Computed properties of Y4BiTe3 (I4/mmm)

The starting structure is a calculated one from the Alexandria database (agm002323499).

We optimised the atoms and lattice with plane-wave r2SCAN in our DFT code, keeping the symmetry. For comparison we relaxed it with PBEsol (our DFT code) and the machine-learned potential MACE-MPA-0.

Computing times, on virtual CPUs of a shared Intel Xeon server
Method | k-points | One run
r2SCAN (our DFT code) | 8×8×8 | 2.1 min on 1 CPU
r2SCAN (VASP) | 8×8×8 | not given
PBEsol (our DFT code) | 8×8×8 | 82 s on 1 CPU
r2SCAN+SOC (our DFT code) | 8×8×8 | 1.8 min on 4 CPUs
HSE06 (our DFT code) | 8×8×8 | 63 s on 16 CPUs
HSE12s (our DFT code) | 8×8×8 | 71 s on 16 CPUs
MACE-MPA-0 | n/a | under 1 s on 1 CPU
One run is the wall time to compute the 8-atom cell from scratch, at fixed geometry with those k-points, plus any analysis of its bands, orbitals and charges, which differs between methods.

The density of states is a broadened average over interpolated bands, and can be 20% or more from the value at the Fermi level itself.

data_Y4BiTe3
_symmetry_space_group_name_H-M 'I4/mmm'
_symmetry_Int_Tables_number 139
_cell_length_a 6.202
_cell_length_b 6.202
_cell_length_c 12.422
_cell_angle_alpha 90
_cell_angle_beta 90
_cell_angle_gamma 90
loop_
_atom_site_label
_atom_site_fract_x
_atom_site_fract_y
_atom_site_fract_z
Y1 0 0.5 0
Y2 0 0 0.2501
Te1 0 0 0.5
Te2 0 0.5 0.25
Bi1 0 0 0

Property | r2SCAN | PBEsol | MACE-MPA-0
Formation energy (eV/atom) | −1.458 | −1.291 | −1.244
Volume per atom (Å³) | 29.86 | 28.65 | 30.06
Bulk modulus (GPa) | n/a | 67 | 56
Density of states at E_F (states/eV per atom) | 0.50 | 0.50 | n/a
Shear modulus (GPa) | n/a | 29 | 24
Debye temperature from elasticity (K) | n/a | 223 | 204
Highest phonon at Γ (cm⁻¹) | n/a | 174 | 154

It has no band gap in r2SCAN, and the states at the Fermi level are mainly Y d. It has none in HSE06 or HSE12s either.

At 0 K, PBEsol finds no imaginary vibration at the zone centre, though MACE-MPA-0 finds a vibration that is very soft or unstable.